Relaxed structures: MgHfTi2O7

One point defect at a time was put into MgHfTi2O7: O vacancy (site 3 of 4); Hf-on-Ti antisite; Ti interstitial. The perfect cell has 33 atoms. Its lattice was held, and the atoms relaxed.

A neutral O vacancy (site 3 of 4) in MgHfTi2O7 (C2), 33-atom cell, relaxed in HSE06:
{"group": "C2", "cell": {"a": 13.122, "b": 8.836, "c": 7.393, "beta": 94.29}, "sites": [["Hf", "2a", 0, 0.3194, 0], ["Hf", "4c", 0.1655, 0.817, 0.3278], ["Mg", "2a", 0, 0.6896, 0], ["Mg", "4c", 0.1603, 0.1873, 0.3228], ["O", "4c", 0.0058, 0.1748, 0.2145], ["O", "4c", 0.0121, 0.8337, 0.214], ["O", "4c", 0.0598, 0.4975, 0.8472], ["O", "4c", 0.0981, 0.9973, 0.4665], ["O", "4c", 0.1491, 0.661, 0.5231], ["O", "4c", 0.1536, 0.3336, 0.1053], ["O", "4c", 0.159, 0.678, 0.1069], ["O", "4c", 0.1698, 0.9981, 0.8261], ["O", "4c", 0.1803, 0.3259, 0.5433], ["O", "4c", 0.2281, 0.004, 0.1964], ["Ti", "4c", 0.0478, 0.9997, 0.7003], ["Ti", "4c", 0.1036, 0.4874, 0.6109], ["Ti", "4c", 0.2158, 0.5038, 0.028]]}

A neutral O vacancy (site 3 of 4) in MgHfTi2O7 (C2), 33-atom cell, relaxed in PBEsol:
{"group": "C2", "cell": {"a": 13.101, "b": 8.816, "c": 7.4, "beta": 94.25}, "sites": [["Hf", "2a", 0, 0.3186, 0], ["Hf", "4c", 0.1655, 0.8169, 0.3277], ["Mg", "2a", 0, 0.6887, 0], ["Mg", "4c", 0.162, 0.1875, 0.3247], ["O", "4c", 0.0056, 0.1757, 0.2148], ["O", "4c", 0.012, 0.8315, 0.216], ["O", "4c", 0.0602, 0.4983, 0.8491], ["O", "4c", 0.0988, 0.9979, 0.4657], ["O", "4c", 0.1537, 0.6633, 0.528], ["O", "4c", 0.1539, 0.3313, 0.1048], ["O", "4c", 0.1592, 0.6788, 0.1074], ["O", "4c", 0.1699, 0.9968, 0.8255], ["O", "4c", 0.1797, 0.3267, 0.5457], ["O", "4c", 0.2276, 0.0032, 0.1964], ["Ti", "4c", 0.0477, 0.9997, 0.699], ["Ti", "4c", 0.1048, 0.4895, 0.6137], ["Ti", "4c", 0.2155, 0.503, 0.0274]]}

A neutral O vacancy (site 3 of 4) in MgHfTi2O7 (C2), 33-atom cell, relaxed in r2SCAN:
{"group": "C2", "cell": {"a": 13.126, "b": 8.823, "c": 7.406, "beta": 94.15}, "sites": [["Hf", "2a", 0, 0.3185, 0], ["Hf", "4c", 0.1656, 0.8167, 0.3278], ["Mg", "2a", 0, 0.6893, 0], ["Mg", "4c", 0.1615, 0.1873, 0.324], ["O", "4c", 0.0056, 0.1761, 0.2156], ["O", "4c", 0.0119, 0.8319, 0.2156], ["O", "4c", 0.0596, 0.4984, 0.8489], ["O", "4c", 0.0989, 0.998, 0.4658], ["O", "4c", 0.1516, 0.6627, 0.5261], ["O", "4c", 0.1538, 0.3315, 0.1046], ["O", "4c", 0.159, 0.6792, 0.1064], ["O", "4c", 0.1701, 0.9974, 0.8258], ["O", "4c", 0.1799, 0.3255, 0.5447], ["O", "4c", 0.2278, 0.0039, 0.1969], ["Ti", "4c", 0.0482, 0.9997, 0.6993], ["Ti", "4c", 0.1037, 0.4882, 0.6125], ["Ti", "4c", 0.2156, 0.5034, 0.0272]]}

A neutral Hf-on-Ti antisite in MgHfTi2O7 (C2), 33-atom cell, relaxed in HSE06:
33
Lattice="-5.3497 0 -5.1023 -4.1602 -4.418 5.0734 -4.1602 4.418 5.0734" pbc="T T T"
Hf -4.198 -0.16 -3.14
O -6.012 -0.784 -2.851
Ti -7.468 -0.13 -2.063
O -6.894 1.395 -1.36
O -3.409 0.027 -1.303
O -7.656 -1.523 -0.891
Hf -6.23 2.766 -0.103
Mg -6.318 -2.72 -0.009
O -8.124 2.724 0.67
O -5.104 -1.452 1.05
O -5.031 1.618 1.041
O -8.525 -2.862 1.079
O -9.394 0.039 1.375
O -3.042 0.014 1.386
Ti -5.085 0.092 2.027
O -6.807 0.161 2.527
Ti -8.513 0.095 3.053
O -10.637 0.024 3.707
O -4.241 0.119 3.741
O -5.395 -2.816 4.025
O -8.593 1.655 4.009
O -8.475 -1.379 4.077
O -5.508 2.971 4.153
Mg -7.315 -2.714 5.081
Hf -4.198 -1.562 5.095
Hf -7.392 2.841 5.12
Mg -4.37 1.689 5.194
O -6.079 -1.49 6.092
O -6.271 1.453 6.069
O -10.372 -0.005 6.459
Ti -6.155 -0.025 7.121
O -7.843 -0.093 7.721
Ti -9.552 0.03 8.183

A neutral Hf-on-Ti antisite in MgHfTi2O7 (C2), 33-atom cell, relaxed in PBEsol:
33
Lattice="-5.3568 0 -5.1047 -4.1549 -4.4081 5.0643 -4.1549 4.4081 5.0643" pbc="T T T"
Hf -4.204 -0.173 -3.143
O -6.024 -0.816 -2.909
Ti -7.465 -0.137 -2.086
O -6.849 1.378 -1.376
O -3.423 0.035 -1.308
O -7.657 -1.53 -0.909
Hf -6.219 2.758 -0.112
Mg -6.335 -2.722 0.004
O -8.11 2.704 0.655
O -5.018 1.637 1.047
O -8.513 -2.862 1.06
O -5.109 -1.456 1.063
O -9.395 0.041 1.356
O -3.041 0.024 1.369
Ti -5.075 0.101 2.034
O -6.803 0.197 2.532
Ti -8.522 0.113 3.039
O -10.634 0.025 3.701
O -4.223 0.127 3.743
O -5.392 -2.79 4.004
O -8.618 1.688 3.983
O -8.46 -1.367 4.065
O -5.521 2.961 4.149
Mg -7.306 -2.709 5.067
Hf -4.189 -1.557 5.084
Hf -7.402 2.837 5.109
Mg -4.376 1.694 5.201
O -6.057 -1.512 6.096
O -6.293 1.44 6.05
O -10.367 -0.006 6.435
Ti -6.146 -0.034 7.117
O -7.838 -0.12 7.719
Ti -9.557 0.032 8.161

A neutral Hf-on-Ti antisite in MgHfTi2O7 (C2), 33-atom cell, relaxed in r2SCAN:
33
Lattice="-5.366 0 -5.105 -4.1675 -4.4117 5.0703 -4.1675 4.4117 5.0703" pbc="T T T"
Hf -4.217 -0.176 -3.144
O -6.033 -0.834 -2.908
Ti -7.47 -0.145 -2.084
O -6.837 1.367 -1.379
O -3.438 0.038 -1.306
O -7.675 -1.538 -0.903
Hf -6.233 2.756 -0.109
Mg -6.341 -2.723 0.001
O -8.13 2.705 0.649
O -8.551 -2.865 1.077
O -5.122 -1.453 1.065
O -5.023 1.645 1.056
O -9.419 0.046 1.363
O -3.044 0.023 1.374
Ti -5.088 0.107 2.042
O -6.819 0.203 2.534
Ti -8.537 0.112 3.044
O -10.662 0.023 3.71
O -4.234 0.134 3.751
O -5.412 -2.789 4.008
O -8.641 1.688 3.99
O -8.479 -1.366 4.076
O -5.54 2.965 4.155
Mg -7.327 -2.708 5.075
Hf -4.203 -1.559 5.092
Hf -7.424 2.84 5.115
Mg -4.396 1.699 5.21
O -6.078 -1.513 6.103
O -6.314 1.438 6.055
O -10.399 0.001 6.445
Ti -6.171 -0.034 7.127
O -7.862 -0.121 7.735
Ti -9.582 0.034 8.171

A neutral Ti interstitial in MgHfTi2O7 (C2), 33-atom cell, spin-polarized, relaxed in HSE06:
34
Lattice="-5.3497 0 -5.1023 -4.1602 -4.418 5.0734 -4.1602 4.418 5.0734" pbc="T T T"
Ti -4.193 -0.105 -3.057
O -5.762 -0.23 -2.379
Ti -7.597 -0.116 -1.944
O -7.686 1.773 -1.476
O -3.168 0.161 -1.436
O -7.641 -1.667 -0.924
Hf -6.477 2.785 -0.116
Mg -6.37 -2.806 0.022
Hf -9.442 -1.671 0.017
O -5.023 -1.567 0.813
O -8.289 2.855 0.87
O -8.4 -2.921 1.181
O -5.486 1.517 1.232
O -9.284 -0.035 1.367
O -3.125 0.071 1.382
Ti -3.578 2.093 1.781
Ti -5.164 -0.157 2.05
O -6.86 -0.662 2.741
Ti -8.555 -0.007 3.121
O -5.046 -2.839 3.741
O -10.574 0.043 3.687
O -4.357 -0.029 3.812
O -8.238 1.594 3.808
O -5.403 2.901 3.94
Mg -6.927 -2.247 4.015
O -8.665 -1.469 4.332
Mg -4.242 1.68 5.036
Hf -7.311 2.961 5.013
O -6.11 -1.622 5.867
O -6.123 1.72 6.076
O -10.37 -0.041 6.339
Ti -5.979 0.118 6.939
O -7.815 -0.379 7.386
Ti -9.469 -0.034 7.988

A neutral Ti interstitial in MgHfTi2O7 (C2), 33-atom cell, spin-polarized, relaxed in PBEsol (doubtful):
34
Lattice="-5.3568 0 -5.1047 -4.1549 -4.4081 5.0643 -4.1549 4.4081 5.0643" pbc="T T T"
Ti -4.169 -0.099 -3.12
O -5.844 -0.11 -2.534
Ti -7.595 -0.042 -2.047
O -3.216 0.087 -1.47
O -7.696 1.838 -1.513
O -7.6 -1.572 -0.997
Hf -9.422 -1.708 -0.081
Hf -6.439 2.769 -0.085
Mg -6.318 -2.761 -0.046
O -5.054 -1.501 0.853
O -8.268 2.769 0.906
O -8.309 -2.908 1.074
O -9.31 -0.073 1.329
O -3.116 0.139 1.319
O -5.436 1.655 1.359
Ti -3.445 2.158 1.927
Ti -5.149 -0.076 2.06
O -6.821 -0.586 2.759
Ti -8.565 -0.022 3.081
O -10.61 0.026 3.646
O -5.048 -2.886 3.73
O -4.306 -0.009 3.804
O -8.365 1.595 3.874
Mg -6.919 -2.293 3.981
O -5.423 2.857 4.083
O -8.705 -1.568 4.18
Hf -7.335 2.909 5.038
Mg -4.29 1.617 5.14
O -6.087 -1.626 5.824
O -6.204 1.571 6.1
O -10.348 -0.037 6.254
Ti -6.004 -0.021 6.988
O -7.749 -0.261 7.504
Ti -9.507 -0.169 7.96
